Relaxed structures: Ti2WAl5

Biaxial strain was applied to Ti2WAl5 in the (001) plane. Positive strain is tensile. Indices refer to the conventional cell of the ordered crystal (Pmm2). On the tetragonal axes of the simpler crystal in which Al and Ti aren't told apart, (001) is of the type {001}. The atoms and the rest of the lattice relaxed, so that the only stress is the imposed one.

Ti2WAl5 (Pmm2), -2% biaxial strain in the (001) plane, relaxed in PBEsol (VASP):
{"group": "Pmm2", "cell": {"a": 3.757, "b": 3.968, "c": 8.085}, "sites": [["Al", "1a", 0, 0, 0.505], ["Al", "1a", 0, 0, 0.9976], ["Al", "1c", 0.5, 0, 0.2414], ["Al", "1c", 0.5, 0, 0.7589], ["Al", "1d", 0.5, 0.5, 0.5018], ["Ti", "1b", 0, 0.5, 0.2665], ["Ti", "1d", 0.5, 0.5, 0.9939], ["W", "1b", 0, 0.5, 0.7349]]}

Ti2WAl5 (Pmm2), -1% biaxial strain in the (001) plane, relaxed in PBEsol (VASP):
{"group": "Pmm2", "cell": {"a": 3.795, "b": 4.009, "c": 8.008}, "sites": [["Al", "1a", 0, 0, 0.506], ["Al", "1a", 0, 0, 0.9968], ["Al", "1c", 0.5, 0, 0.2411], ["Al", "1c", 0.5, 0, 0.7583], ["Al", "1d", 0.5, 0.5, 0.5027], ["Ti", "1b", 0, 0.5, 0.2662], ["Ti", "1d", 0.5, 0.5, 0.9927], ["W", "1b", 0, 0.5, 0.7363]]}

Ti2WAl5 (Pmm2), +1% biaxial strain in the (001) plane, relaxed in PBEsol (VASP):
{"group": "Pmm2", "cell": {"a": 3.872, "b": 4.09, "c": 7.847}, "sites": [["Al", "1a", 0, 0, 0.508], ["Al", "1a", 0, 0, 0.995], ["Al", "1c", 0.5, 0, 0.2407], ["Al", "1c", 0.5, 0, 0.7574], ["Al", "1d", 0.5, 0.5, 0.5046], ["Ti", "1b", 0, 0.5, 0.2651], ["Ti", "1d", 0.5, 0.5, 0.9904], ["W", "1b", 0, 0.5, 0.7388]]}

Ti2WAl5 (Pmm2), +2% biaxial strain in the (001) plane, relaxed in PBEsol (VASP):
{"group": "Pmm2", "cell": {"a": 3.91, "b": 4.13, "c": 7.762}, "sites": [["Al", "1a", 0, 0, 0.509], ["Al", "1a", 0, 0, 0.9941], ["Al", "1c", 0.5, 0, 0.2406], ["Al", "1c", 0.5, 0, 0.7571], ["Al", "1d", 0.5, 0.5, 0.5056], ["Ti", "1b", 0, 0.5, 0.2644], ["Ti", "1d", 0.5, 0.5, 0.9893], ["W", "1b", 0, 0.5, 0.74]]}

Ti2WAl5 (Pmm2), +2% biaxial strain in the (001) plane, other dimensions held, relaxed in PBEsol (VASP):
{"group": "Pmm2", "cell": {"a": 3.91, "b": 4.13, "c": 7.929}, "sites": [["Al", "1a", 0, 0, 0.5092], ["Al", "1a", 0, 0, 0.9941], ["Al", "1c", 0.5, 0, 0.2397], ["Al", "1c", 0.5, 0, 0.7578], ["Al", "1d", 0.5, 0.5, 0.5058], ["Ti", "1b", 0, 0.5, 0.2656], ["Ti", "1d", 0.5, 0.5, 0.9889], ["W", "1b", 0, 0.5, 0.7389]]}
